Computed properties of HfZrTa2Si2 (Cm)

The starting structure is that of Ta2Si (I4/mcm), with 1/4 of the Ta replaced by Hf and 1/4 of the Ta replaced by Zr in one ordered arrangement.

How was it computed?
The geometry is from r2SCAN (our DFT code, 500 eV cutoff) under symmetry constraints. Values from the hybrid HSE06 (our DFT code) follow a separate relaxation.

Computing times, on virtual CPUs of a shared AMD EPYC server
Method | k-points | One run
r2SCAN (our DFT code) | 9×9×8 | 2.3 min on 1 CPU
rMS-RPBEl (VASP) | 9×9×8 | not given
r2SCAN+SOC (our DFT code) | 9×9×8 | 2 min on 16 CPUs
HSE03 (our DFT code) | 7×7×7 | 83 s on 4 CPUs
HSE06 (our DFT code) | 7×7×7 | 85 s on 4 CPUs
One run is the wall time to compute the 6-atom cell from scratch, at fixed geometry with those k-points, plus any analysis of its bands, orbitals and charges, which differs between methods.

The plasma energy is the unscreened one, from the bands' slopes on the Fermi surface, which was sampled on a fine grid of its own, and not on the k-mesh. It is not the plasmon's energy, which is shifted by transitions between bands. Among metals that have been measured, Drude fits to optical data mostly come within 10% of such values for simple and noble metals. They are up to about 40% lower for transition metals and their compounds, and lower still for strongly correlated ones. The mean over directions is a root mean square. Spin-orbit coupling can matter with Hf and Ta: in tests on metals with 5d elements, it lowered the plasma energy by 5% typically and 17% at most. The resistivity is only the part that phonons cause in a perfect, ordered crystal, by the Boltzmann equation with harmonic phonons and no thermal expansion. In tests, half of 74 compounds measured 1.1 to 2 times r2SCAN's value, or 1.2 to 2.1 times PBEsol's, in part from their defects. A quarter measured more, carbides often several times as much, and a few about a third less than was computed. Spin-orbit coupling is left out, and can matter with Hf or Ta: in tests with Ta, W, Re, Ir and Pt, leaving it out put the resistivity 4 to 36% low. The mean over directions is the inverse of the mean conductivity, and is near a polycrystal's value. HSE06 tends to make a metal's bands too wide and its moments too large, so a GGA is often nearer to measurement.

Where are the atoms?
The crystal is monoclinic (Cm). Its primitive cell in POSCAR format:
HfZrTa2Si2
1.0
4.488 -2.576 0.0032
4.488 2.576 0.0032
-4.4849 0 4.4923
Si Zr Hf Ta
2 1 1 2
Direct
0.2501 0.7504 0.9966
0.7504 0.2501 0.9966
0.1571 0.1571 0.4994
0.3422 0.3422 0.1841
0.6628 0.6628 0.825
0.8373 0.8373 0.4983

What does the calculation predict?
Formation energy (eV/atom): r2SCAN gives −0.681, HSE06 gives −0.726
Volume per atom (Å³): r2SCAN gives 17.32, HSE06 gives 17.32
Resistivity from phonons at 300 K (mean over directions), in μΩ cm: r2SCAN gives 27.8
Drude plasma energy (mean over directions), in eV: r2SCAN gives 3.96

It has no band gap in r2SCAN, and the states at the Fermi level are mainly Ta d and Zr d. It has none in HSE03 or HSE06 either.

What is known of its stability?
At 0 K, r2SCAN finds no imaginary vibration in a supercell of 48 atoms.